Relaxed structures: RuIr2Co9

The amount of Fe in RuIr2Co9 was varied, by putting it in place of one Co atom (site 5 of 5) in cells of 48 and 12 atoms. In each cell the atoms and the lattice relaxed.

Fe substituting for Co (site 5 of 5) in RuIr2Co9 (P-6m2), 2.78% Fe, spin-polarized, relaxed in PBEsol:
{"group": "P3m1", "cell": {"a": 5.145, "c": 24.083}, "sites": [["Co", "1a", 0, 0, 0.0801], ["Co", "1a", 0, 0, 0.2556], ["Co", "1a", 0, 0, 0.4155], ["Co", "1a", 0, 0, 0.7444], ["Co", "1a", 0, 0, 0.9199], ["Co", "1c", "2/3", "1/3", 0], ["Co", "1c", "2/3", "1/3", 0.335], ["Co", "1c", "2/3", "1/3", 0.6648], ["Co", "3d", 0, 0.5, 0.2554], ["Co", "3d", 0.1666, 0.3333, 0], ["Co", "3d", 0.1667, 0.3333, 0.335], ["Co", "3d", 0.167, 0.3339, 0.6653], ["Co", "3d", 0.5, 0, 0.08], ["Co", "3d", 0.5, 0.0001, 0.9201], ["Co", "3d", 0.5003, 0.0005, 0.7447], ["Co", "3d", 0.5007, 0.0015, 0.4151], ["Co", "3d", 0.5008, 0.0016, 0.5844], ["Fe", "1a", 0, 0, 0.5844], ["Ir", "1c", "2/3", "1/3", 0.1677], ["Ir", "1c", "2/3", "1/3", 0.8322], ["Ir", "3d", 0.1667, 0.3333, 0.8325], ["Ir", "3d", 0.1667, 0.3333, 0.1676], ["Ru", "1c", "2/3", "1/3", 0.5004], ["Ru", "3d", 0.167, 0.3341, 0.4999]]}

Fe substituting for Co (site 5 of 5) in RuIr2Co9 (P-6m2), 11.1% Fe, spin-polarized, relaxed in PBEsol:
12
Lattice="2.5728 0 0 -1.2864 2.2281 0 0 0 23.9972" pbc="T T T"
Co 1.286 0.743 1.92
Ir 0 0 4.029
Co 1.286 0.743 6.137
Co 0 0 8.055
Co 1.286 0.743 9.982
Ru 0 0 12.055
Fe 1.286 0.743 14.02
Co 0 0 15.933
Co 1.286 0.743 17.847
Ir 0 0 19.952
Co 1.286 0.743 22.062
Co 0 0 23.99
